Magnetic moments of Ho2Ni3Si5 (Ibam)

The starting structure is Materials Project mp-15206.

VASP relaxed the atoms and the lattice in PBE, with PBE PAW potentials (Si, Ni_pv, Ho_3), a 520 eV cutoff, Gaussian smearing of 0.1 eV and 5×5×5 k-points along the computed cell's own vectors. The spins are collinear and spin–orbit coupling is left out, so no moment has an orbital part. An atom's moment is the part within a sphere round it, so the atoms' moments needn't add up to the cell's.

Computing times, on virtual CPUs of a shared server
Method | k-points | Work | Runs | Total CPU time
PBE (VASP) | 5×5×5 | 1 cell of 20 atoms, relaxed | 4 | 5.5 h
A total includes any relaxation, mostly from another method's geometry, and further runs for band edges, spin states, other properties or references, whose cells and meshes can differ.

The 4f electrons of Ho are frozen in the core, as in Ho³⁺, so no computed moment includes theirs. By Hund's rules the free ion has 10 μB, from spin and orbit together, and a crystal's field can lower that. The PBE formation energy is against the pure elements, each relaxed by the same method, and has no fitted corrections. In a test on known compounds, such values lay typically 0.05 eV per atom from measured enthalpies, and over 0.18 in one case of ten. It doesn't show whether the crystal is stable against other compounds.

The crystal is orthorhombic (Ibam). Its 20-atom cell in JSON:
{"lattice_angstrom": [[-4.7862, 5.5486, 2.8119], [4.7862, -5.5486, 2.8119], [4.7862, 5.5486, -2.8119]], "species": ["Si", "Si", "Si", "Si", "Si", "Si", "Si", "Si", "Si", "Si", "Ni", "Ni", "Ni", "Ni", "Ni", "Ni", "Ho", "Ho", "Ho", "Ho"], "fractional": [[0.75, 0.75, 0.0], [0.25, 0.25, 0.0], [0.0168, 0.75, 0.2668], [0.4832, 0.75, 0.7332], [0.9832, 0.25, 0.7332], [0.5168, 0.25, 0.2668], [0.607, 0.1529, 0.7599], [0.107, 0.3471, 0.4541], [0.893, 0.6529, 0.5459], [0.393, 0.8471, 0.2401], [0.1346, 0.1128, 0.2473], [0.25, 0.75, 0.5], [0.6346, 0.3872, 0.0218], [0.3654, 0.6128, 0.9782], [0.8654, 0.8872, 0.7527], [0.75, 0.25, 0.5], [0.8685, 0.236, 0.1045], [0.1315, 0.764, 0.8955], [0.6315, 0.736, 0.3676], [0.3685, 0.264, 0.6324]]}

Spin moments in μB, without the 4f electrons of Ho, in the same order of atoms:
PBE: 0.00 0.00 0.00 0.00 0.00 0.00 0.00 0.00 0.00 0.00 0.00 0.00 0.00 0.00 0.00 0.00 0.00 0.00 0.00 0.00

Net spin moment of the 20-atom cell, without the 4f electrons of Ho: PBE gives 0.00 μB
Formation energy: PBE gives −0.791 eV/atom
Volume: PBE gives 14.93 Å³ per atom

In PBE the state given has no atom with a moment of 0.1 μB or more, and no gap or one of under 0.1 eV. Its spins started with sizes of 1.5 μB on Ni. The crystal was first relaxed from a start with parallel spins, and two other patterns of signs were then tried at that geometry. Both ended with much the same moments as the first. An order that wasn't tried may lie lower. The relaxation kept the symmetry of the atoms and their starting spins. Any distortions of under 0.02 Å were then averaged out.

The measured lattice constant c is 5.603 Å at 10 K (Szytuła et al., 1997), while PBE gives 5.624 Å. The measured lattice constant a is 9.525 Å at 10 K (Szytuła et al., 1997), while PBE gives 9.572 Å. The measured lattice constant b is 11.059 Å at 10 K (Szytuła et al., 1997), while PBE gives 11.097 Å. The measured ordered moment of Ho is 7.9 μB at 2 K (Szytuła et al., 1997; it includes the orbital moment).